Relaxed structures: Au5In3

In Au5In3, one In atom in 12 (7-fold site) was replaced by Zn, Sn or Pb. All runs used one cell of 32 atoms, in which the atoms and the lattice relaxed.

Au5In3 (Cmcm), relaxed in PBEsol:
{"group": "Cmcm", "cell": {"a": 8.571, "b": 7.287, "c": 10.067}, "sites": [["Au", "4c", 0, 0.0589, 0.25], ["Au", "8f", 0, 0.3173, 0.0363], ["Au", "8g", 0.2173, 0.3595, 0.25], ["In", "4c", 0, 0.34, 0.75], ["In", "8e", 0.1938, 0, 0]]}

Au5In3 (Cmcm), relaxed in HSE06:
{"group": "Cmcm", "cell": {"a": 8.676, "b": 7.383, "c": 10.114}, "sites": [["Au", "4c", 0, 0.0579, 0.25], ["Au", "8f", 0, 0.3182, 0.0368], ["Au", "8g", 0.2168, 0.3613, 0.25], ["In", "4c", 0, 0.3375, 0.75], ["In", "8e", 0.1927, 0, 0]]}

Zn substituting for In (7-fold site) in Au5In3 (Cmcm), 1 in 12, relaxed in PBEsol:
{"group": "Imm2", "cell": {"a": 8.691, "b": 19.564, "c": 7.207}, "sites": [["Au", "2a", 0, 0, 0.9648], ["Au", "2b", 0, 0.5, 0.9672], ["Au", "4c", 0.2212, 0.5, 0.6667], ["Au", "4c", 0.2386, 0, 0.6933], ["Au", "4d", 0, 0.1037, 0.6785], ["Au", "4d", 0, 0.1443, 0.3088], ["Au", "4d", 0, 0.2541, 0.041], ["Au", "4d", 0, 0.3655, 0.3044], ["Au", "4d", 0, 0.3949, 0.6775], ["Au", "8e", 0.2184, 0.2527, 0.3376], ["In", "2a", 0, 0, 0.3759], ["In", "4d", 0, 0.2499, 0.6388], ["In", "8e", 0.1973, 0.124, 0.9954], ["In", "8e", 0.2008, 0.3769, 0.9901], ["Zn", "2b", 0, 0.5, 0.3819]]}

Zn substituting for In (7-fold site) in Au5In3 (Cmcm), 1 in 12, relaxed in HSE06:
{"group": "Imm2", "cell": {"a": 8.875, "b": 19.496, "c": 7.254}, "sites": [["Au", "2a", 0, 0, 0.0274], ["Au", "2b", 0, 0.5, 0.0224], ["Au", "4c", 0.2232, 0.5, 0.3234], ["Au", "4c", 0.2389, 0, 0.2988], ["Au", "4d", 0, 0.1035, 0.3195], ["Au", "4d", 0, 0.1442, 0.6902], ["Au", "4d", 0, 0.2528, 0.9687], ["Au", "4d", 0, 0.3639, 0.6955], ["Au", "4d", 0, 0.3954, 0.3213], ["Au", "8e", 0.2211, 0.2521, 0.6731], ["In", "2a", 0, 0, 0.6179], ["In", "4d", 0, 0.25, 0.373], ["In", "8e", 0.1994, 0.1243, 0.0039], ["In", "8e", 0.202, 0.377, 0.0086], ["Zn", "2b", 0, 0.5, 0.6091]]}

Sn substituting for In (7-fold site) in Au5In3 (Cmcm), 1 in 12, relaxed in PBEsol:
{"group": "Imm2", "cell": {"a": 8.493, "b": 20.338, "c": 7.319}, "sites": [["Au", "2a", 0, 0, 0.0645], ["Au", "2b", 0, 0.5, 0.0689], ["Au", "4c", 0.215, 0, 0.3669], ["Au", "4c", 0.216, 0.5, 0.3659], ["Au", "4d", 0, 0.1074, 0.3166], ["Au", "4d", 0, 0.1432, 0.6813], ["Au", "4d", 0, 0.2499, 0.9373], ["Au", "4d", 0, 0.3568, 0.6811], ["Au", "4d", 0, 0.3916, 0.3152], ["Au", "8e", 0.2161, 0.2502, 0.636], ["In", "2a", 0, 0, 0.6671], ["In", "4d", 0, 0.2497, 0.3351], ["In", "8e", 0.1933, 0.1251, 0.998], ["In", "8e", 0.1936, 0.3745, 0.9982], ["Sn", "2b", 0, 0.5, 0.6718]]}

Sn substituting for In (7-fold site) in Au5In3 (Cmcm), 1 in 12, relaxed in HSE06:
{"group": "Imm2", "cell": {"a": 8.589, "b": 20.504, "c": 7.397}, "sites": [["Au", "2a", 0, 0, 0.0629], ["Au", "2b", 0, 0.5, 0.0683], ["Au", "4c", 0.2148, 0, 0.3681], ["Au", "4c", 0.2154, 0.5, 0.3677], ["Au", "4d", 0, 0.107, 0.317], ["Au", "4d", 0, 0.1438, 0.6809], ["Au", "4d", 0, 0.2499, 0.9386], ["Au", "4d", 0, 0.3564, 0.6805], ["Au", "4d", 0, 0.3919, 0.3149], ["Au", "8e", 0.2159, 0.2503, 0.6349], ["In", "2a", 0, 0, 0.669], ["In", "4d", 0, 0.2498, 0.3337], ["In", "8e", 0.193, 0.125, 0.9978], ["In", "8e", 0.1932, 0.3744, 0.9976], ["Sn", "2b", 0, 0.5, 0.6758]]}

Pb substituting for In (7-fold site) in Au5In3 (Cmcm), 1 in 12, relaxed in PBEsol:
{"group": "Imm2", "cell": {"a": 8.524, "b": 20.345, "c": 7.337}, "sites": [["Au", "2a", 0, 0, 0.9328], ["Au", "2b", 0, 0.5, 0.9266], ["Au", "4c", 0.2105, 0, 0.626], ["Au", "4c", 0.2212, 0.5, 0.642], ["Au", "4d", 0, 0.1078, 0.6844], ["Au", "4d", 0, 0.1418, 0.3193], ["Au", "4d", 0, 0.2466, 0.0612], ["Au", "4d", 0, 0.3505, 0.322], ["Au", "4d", 0, 0.3911, 0.6837], ["Au", "8e", 0.2197, 0.2469, 0.3617], ["In", "2a", 0, 0, 0.3309], ["In", "4d", 0, 0.2491, 0.6602], ["In", "8e", 0.1907, 0.3753, 0.0067], ["In", "8e", 0.1954, 0.1254, 0.0011], ["Pb", "2b", 0, 0.5, 0.3337]]}

Pb substituting for In (7-fold site) in Au5In3 (Cmcm), 1 in 12, relaxed in HSE06:
{"group": "Imm2", "cell": {"a": 8.635, "b": 20.484, "c": 7.411}, "sites": [["Au", "2a", 0, 0, 0.0647], ["Au", "2b", 0, 0.5, 0.0722], ["Au", "4c", 0.2108, 0, 0.374], ["Au", "4c", 0.2215, 0.5, 0.3571], ["Au", "4d", 0, 0.1072, 0.3165], ["Au", "4d", 0, 0.1426, 0.6806], ["Au", "4d", 0, 0.2464, 0.9418], ["Au", "4d", 0, 0.3494, 0.6763], ["Au", "4d", 0, 0.3914, 0.3161], ["Au", "8e", 0.2207, 0.2464, 0.6394], ["In", "2a", 0, 0, 0.6688], ["In", "4d", 0, 0.2489, 0.3411], ["In", "8e", 0.1898, 0.3753, 0.9915], ["In", "8e", 0.1954, 0.1253, 0.9991], ["Pb", "2b", 0, 0.5, 0.6672]]}
